Relaxed structures: Sn2SiGe2

Biaxial strain was applied to Sn2SiGe2 in the (0001) plane. Positive strain is tensile. Indices refer to the conventional cell of the ordered crystal (R3m). The atoms and the rest of the lattice relaxed, so that the only stress is the imposed one.

Sn2SiGe2 (R3m), relaxed in PBEsol (VASP):
{"group": "R3m", "cell": {"a": 4.21, "c": 52.26}, "sites": [["Ge", "3a", 0, 0, 0.105], ["Ge", "3a", 0, 0, 0.4525], ["Ge", "3a", 0, 0, 0.4999], ["Ge", "3a", 0, 0, 0.8924], ["Si", "3a", 0, 0, 0.7039], ["Si", "3a", 0, 0, 0.8464], ["Sn", "3a", 0, 0, 0.0542], ["Sn", "3a", 0, 0, 0.2437], ["Sn", "3a", 0, 0, 0.2974], ["Sn", "3a", 0, 0, 0.6546]]}

Sn2SiGe2 (R3m), relaxed in revTPSS (VASP):
{"group": "R3m", "cell": {"a": 4.23, "c": 52.473}, "sites": [["Ge", "3a", 0, 0, 0.1076], ["Ge", "3a", 0, 0, 0.5], ["Ge", "3a", 0, 0, 0.5474], ["Ge", "3a", 0, 0, 0.895], ["Si", "3a", 0, 0, 0.1535], ["Si", "3a", 0, 0, 0.2962], ["Sn", "3a", 0, 0, 0.3455], ["Sn", "3a", 0, 0, 0.7026], ["Sn", "3a", 0, 0, 0.7563], ["Sn", "3a", 0, 0, 0.9458]]}

Sn2SiGe2 (R3m), -2.4% biaxial strain in the (0001) plane, relaxed in r2SCAN (VASP):
{"group": "R3m", "cell": {"a": 4.128, "c": 52.886}, "sites": [["Ge", "3a", 0, 0, 0.1048], ["Ge", "3a", 0, 0, 0.4528], ["Ge", "3a", 0, 0, 0.4996], ["Ge", "3a", 0, 0, 0.8919], ["Si", "3a", 0, 0, 0.7037], ["Si", "3a", 0, 0, 0.8466], ["Sn", "3a", 0, 0, 0.0546], ["Sn", "3a", 0, 0, 0.2439], ["Sn", "3a", 0, 0, 0.297], ["Sn", "3a", 0, 0, 0.655]]}

Sn2SiGe2 (R3m), -2.4% biaxial strain in the (0001) plane, relaxed in PBEsol (VASP):
{"group": "R3m", "cell": {"a": 4.109, "c": 52.973}, "sites": [["Ge", "3a", 0, 0, 0.1049], ["Ge", "3a", 0, 0, 0.4529], ["Ge", "3a", 0, 0, 0.4996], ["Ge", "3a", 0, 0, 0.8917], ["Si", "3a", 0, 0, 0.7038], ["Si", "3a", 0, 0, 0.8465], ["Sn", "3a", 0, 0, 0.0549], ["Sn", "3a", 0, 0, 0.2438], ["Sn", "3a", 0, 0, 0.2967], ["Sn", "3a", 0, 0, 0.6553]]}

Sn2SiGe2 (R3m), -1.2% biaxial strain in the (0001) plane, relaxed in r2SCAN (VASP):
{"group": "R3m", "cell": {"a": 4.179, "c": 52.533}, "sites": [["Ge", "3a", 0, 0, 0.1048], ["Ge", "3a", 0, 0, 0.4527], ["Ge", "3a", 0, 0, 0.4998], ["Ge", "3a", 0, 0, 0.8923], ["Si", "3a", 0, 0, 0.7037], ["Si", "3a", 0, 0, 0.8467], ["Sn", "3a", 0, 0, 0.0542], ["Sn", "3a", 0, 0, 0.2439], ["Sn", "3a", 0, 0, 0.2974], ["Sn", "3a", 0, 0, 0.6546]]}

Sn2SiGe2 (R3m), -1.2% biaxial strain in the (0001) plane, relaxed in PBEsol (VASP):
{"group": "R3m", "cell": {"a": 4.159, "c": 52.626}, "sites": [["Ge", "3a", 0, 0, 0.108], ["Ge", "3a", 0, 0, 0.5002], ["Ge", "3a", 0, 0, 0.5473], ["Ge", "3a", 0, 0, 0.895], ["Si", "3a", 0, 0, 0.1536], ["Si", "3a", 0, 0, 0.2961], ["Sn", "3a", 0, 0, 0.345], ["Sn", "3a", 0, 0, 0.703], ["Sn", "3a", 0, 0, 0.7563], ["Sn", "3a", 0, 0, 0.9454]]}

Sn2SiGe2 (R3m), +1.2% biaxial strain in the (0001) plane, relaxed in r2SCAN (VASP):
{"group": "R3m", "cell": {"a": 4.28, "c": 51.932}, "sites": [["Ge", "3a", 0, 0, 0.1071], ["Ge", "3a", 0, 0, 0.5], ["Ge", "3a", 0, 0, 0.5476], ["Ge", "3a", 0, 0, 0.8951], ["Si", "3a", 0, 0, 0.1533], ["Si", "3a", 0, 0, 0.2962], ["Sn", "3a", 0, 0, 0.346], ["Sn", "3a", 0, 0, 0.702], ["Sn", "3a", 0, 0, 0.7562], ["Sn", "3a", 0, 0, 0.9464]]}

Sn2SiGe2 (R3m), +1.2% biaxial strain in the (0001) plane, relaxed in PBEsol (VASP):
{"group": "R3m", "cell": {"a": 4.26, "c": 51.894}, "sites": [["Ge", "3a", 0, 0, 0.1051], ["Ge", "3a", 0, 0, 0.4524], ["Ge", "3a", 0, 0, 0.5001], ["Ge", "3a", 0, 0, 0.8927], ["Si", "3a", 0, 0, 0.7039], ["Si", "3a", 0, 0, 0.8464], ["Sn", "3a", 0, 0, 0.0539], ["Sn", "3a", 0, 0, 0.2436], ["Sn", "3a", 0, 0, 0.2977], ["Sn", "3a", 0, 0, 0.6543]]}

Sn2SiGe2 (R3m), +2.4% biaxial strain in the (0001) plane, relaxed in r2SCAN (VASP):
{"group": "R3m", "cell": {"a": 4.331, "c": 51.672}, "sites": [["Ge", "3a", 0, 0, 0.1069], ["Ge", "3a", 0, 0, 0.4999], ["Ge", "3a", 0, 0, 0.5478], ["Ge", "3a", 0, 0, 0.895], ["Si", "3a", 0, 0, 0.1534], ["Si", "3a", 0, 0, 0.2961], ["Sn", "3a", 0, 0, 0.3463], ["Sn", "3a", 0, 0, 0.7017], ["Sn", "3a", 0, 0, 0.7563], ["Sn", "3a", 0, 0, 0.9466]]}

Sn2SiGe2 (R3m), +2.4% biaxial strain in the (0001) plane, relaxed in PBEsol (VASP):
{"group": "R3m", "cell": {"a": 4.311, "c": 51.537}, "sites": [["Ge", "3a", 0, 0, 0.1053], ["Ge", "3a", 0, 0, 0.4522], ["Ge", "3a", 0, 0, 0.5002], ["Ge", "3a", 0, 0, 0.8929], ["Si", "3a", 0, 0, 0.7041], ["Si", "3a", 0, 0, 0.8463], ["Sn", "3a", 0, 0, 0.0537], ["Sn", "3a", 0, 0, 0.2434], ["Sn", "3a", 0, 0, 0.298], ["Sn", "3a", 0, 0, 0.654]]}

Sn2SiGe2 (R3m), +2.4% biaxial strain in the (0001) plane, relaxed in revTPSS (VASP):
{"group": "R3m", "cell": {"a": 4.331, "c": 51.756}, "sites": [["Ge", "3a", 0, 0, 0.1053], ["Ge", "3a", 0, 0, 0.4522], ["Ge", "3a", 0, 0, 0.5003], ["Ge", "3a", 0, 0, 0.8929], ["Si", "3a", 0, 0, 0.704], ["Si", "3a", 0, 0, 0.8463], ["Sn", "3a", 0, 0, 0.0537], ["Sn", "3a", 0, 0, 0.2434], ["Sn", "3a", 0, 0, 0.298], ["Sn", "3a", 0, 0, 0.6539]]}

Sn2SiGe2 (R3m), +2.4% biaxial strain in the (0001) plane, other dimensions held, relaxed in r2SCAN (VASP):
{"group": "R3m", "cell": {"a": 4.331, "c": 52.221}, "sites": [["Ge", "3a", 0, 0, 0.107], ["Ge", "3a", 0, 0, 0.5], ["Ge", "3a", 0, 0, 0.5476], ["Ge", "3a", 0, 0, 0.8952], ["Si", "3a", 0, 0, 0.1532], ["Si", "3a", 0, 0, 0.2963], ["Sn", "3a", 0, 0, 0.3462], ["Sn", "3a", 0, 0, 0.7018], ["Sn", "3a", 0, 0, 0.7562], ["Sn", "3a", 0, 0, 0.9465]]}

Sn2SiGe2 (R3m), +2.4% biaxial strain in the (0001) plane, other dimensions held, relaxed in PBEsol (VASP):
{"group": "R3m", "cell": {"a": 4.311, "c": 52.259}, "sites": [["Ge", "3a", 0, 0, 0.105], ["Ge", "3a", 0, 0, 0.4524], ["Ge", "3a", 0, 0, 0.5001], ["Ge", "3a", 0, 0, 0.8928], ["Si", "3a", 0, 0, 0.7039], ["Si", "3a", 0, 0, 0.8465], ["Sn", "3a", 0, 0, 0.0537], ["Sn", "3a", 0, 0, 0.2436], ["Sn", "3a", 0, 0, 0.2979], ["Sn", "3a", 0, 0, 0.6541]]}
